Relaxed structures: Cd3SnTe4

The Sn and Cd atoms of Cd3SnTe4 were arranged in different patterns on the sites that they share. All patterns used one cell of 16 atoms with 8 of these sites, and the atoms and the lattice relaxed.

Cd3SnTe4 (I4/mmm), relaxed in PBE (VASP):
{"group": "I4/mmm", "cell": {"a": 6.193, "c": 24.67}, "sites": [["Cd", "4c", 0, 0.5, 0], ["Cd", "4d", 0, 0.5, 0.25], ["Cd", "4e", 0, 0, 0.123], ["Sn", "4e", 0, 0, 0.3733], ["Te", "2a", 0, 0, 0], ["Te", "2b", 0, 0, 0.5], ["Te", "4e", 0, 0, 0.2478], ["Te", "8g", 0, 0.5, 0.1255]]}

Cd3SnTe4 (Imma), relaxed in PBE (VASP):
{"group": "Imma", "cell": {"a": 6.18, "b": 6.216, "c": 24.652}, "sites": [["Cd", "4e", 0, 0.25, 0.0639], ["Cd", "4e", 0, 0.25, 0.3134], ["Cd", "4e", 0, 0.25, 0.5596], ["Sn", "4e", 0, 0.25, 0.8134], ["Te", "4e", 0, 0.25, 0.1877], ["Te", "4e", 0, 0.25, 0.4375], ["Te", "4e", 0, 0.25, 0.6851], ["Te", "4e", 0, 0.25, 0.9391]]}
